Relaxed structures: Li3Al2

The outermost plane of Li on both faces of a (10-11) film of Li3Al2 was replaced by Zn, Ag or Cd. The film has 15 atoms in its cell. They relaxed, at the in-plane lattice that an earlier step gave it.

A (10-11) film of Li3Al2, about 11 Å thick ({411} on the underlying cubic axes), relaxed in PBEsol (GPAW):
15
Lattice="4.4449 0 0 -2.2224 4.8674 0 0 0 23.3841" pbc="T T F"
Li 0 2.238 6.074
Al 2.222 3.665 7.186
Li 2.222 0.91 7.574
Al 0 3.282 8.655
Li 0 0.461 9.363
Li 2.222 2.646 10.095
Al 0 4.714 10.958
Li 0 2.037 11.692
Al 2.222 4.228 12.426
Li 2.222 1.428 13.289
Li 0 3.613 14.021
Al 0 0.792 14.729
Li 2.222 3.164 15.81
Al 2.222 0.409 16.198
Li 0 1.836 17.31

A (10-11) film of Li3Al2, about 11 Å thick ({411} on the underlying cubic axes), with Zn for the outermost Li, relaxed in PBEsol (GPAW):
15
Lattice="4.4449 0 0 -2.2224 4.8674 0 0 0 24.2317" pbc="T T F"
Li 2.222 0.384 6.741
Zn 0 1.913 7.155
Al 2.222 3.316 7.56
Al 0 3.592 9.123
Li 0 0.552 9.563
Li 2.222 2.593 10.396
Al 0 4.81 11.446
Li 0 2.037 12.116
Al 2.222 4.131 12.785
Li 2.222 1.481 13.835
Li 0 3.522 14.669
Al 0 0.482 15.109
Al 2.222 0.758 16.671
Zn 0 2.161 17.076
Li 2.222 3.69 17.491

A (10-11) film of Li3Al2, about 11 Å thick ({411} on the underlying cubic axes), with Cd for the outermost Li, relaxed in PBEsol (GPAW):
15
Lattice="4.4449 0 0 -2.2224 4.8674 0 0 0 24.2317" pbc="T T F"
Cd 0 1.767 6.861
Al 2.222 3.656 7.551
Li 2.222 0.83 8.001
Al 0 3.298 9.169
Li 0 0.424 9.806
Li 2.222 2.584 10.506
Al 0 4.764 11.42
Li 0 2.037 12.116
Al 2.222 4.177 12.811
Li 2.222 1.49 13.726
Li 0 3.65 14.425
Al 0 0.776 15.063
Li 2.222 3.244 16.231
Al 2.222 0.418 16.681
Cd 0 2.307 17.371
